Mg6Zn4Se2TeS7 (Pm)

Mg6Zn4Se2TeS7 was modelled from Cd3Zn2SeTe4 (R3m; itself made from CdTe by substitution) by replacing 87.5% of the Te by S in an ordered pattern, then replacing Cd by Mg.

Method
r2SCAN: meta-GGA DFT (VASP), gave the structure
HSE06: hybrid DFT (VASP), at the r2SCAN geometry
PBEsol: plane-wave DFT (VASP), relaxed for itself

Computing times, on virtual CPUs of a shared Intel Xeon server
Method | k-points | One run
r2SCAN (VASP) | 6×3×1 | not given
r2SCAN (GPAW) | 6×3×1 | 15 min on 8 CPUs
PBEsol (VASP) | 6×3×1 | not given
B3LYP (VASP) | 3×2×1 | not given
HSE06 (VASP) | 3×2×1 | not given
One run is the wall time to compute the 20-atom cell from scratch, at fixed geometry with those k-points, plus any analysis of its bands, orbitals and charges, which differs between methods.

Spin-orbit coupling is left out of the properties listed below, though the crystal holds Te. The formation energy's elemental references include the S8 molecule.

Structure
The crystal is monoclinic (Pm). Its primitive cell in fractional coordinates:
a, b, c = 4.012, 6.934, 16.626 Å; α, β, γ = 97.76°, 90°, 90°
Zn 0.5 0.9051 0.1972
Zn 0 0.4034 0.2044
Zn 0.5 0.0993 0.8028
Zn 0 0.5929 0.7902
Se 0 0.8484 0.5431
Se 0.5 0.3474 0.5485
Mg 0 0.0272 0.0055
Mg 0.5 0.4758 0.0139
Mg 0 0.7991 0.388
Mg 0.5 0.2964 0.3927
Mg 0 0.1978 0.6075
Mg 0.5 0.7037 0.6037
S 0 0.0602 0.1548
S 0.5 0.553 0.1611
S 0.5 0.9496 0.3394
S 0 0.4478 0.3453
S 0 0.2442 0.7561
S 0.5 0.7533 0.7518
S 0.5 0.1461 0.9471
Te 0 0.6493 0.9471

Stability
At 0 K, the machine-learned potential PET-OMat-S finds no imaginary vibration in a supercell of 40 atoms.

Properties
Method | Band gap (eV) | Formation energy (eV/atom) | Volume per atom (Å³) | Harmonic-mean electron mass (m_e)
r2SCAN | 1.46 | −1.234 | 22.92 | 0.222
HSE06 | 1.98 | n/a | n/a | n/a
PBEsol | 0.84 | −1.022 | 22.69 | 0.187

In r2SCAN the gap is direct; the valence edge is mainly Te p; the conduction edge is mainly Zn s and S s.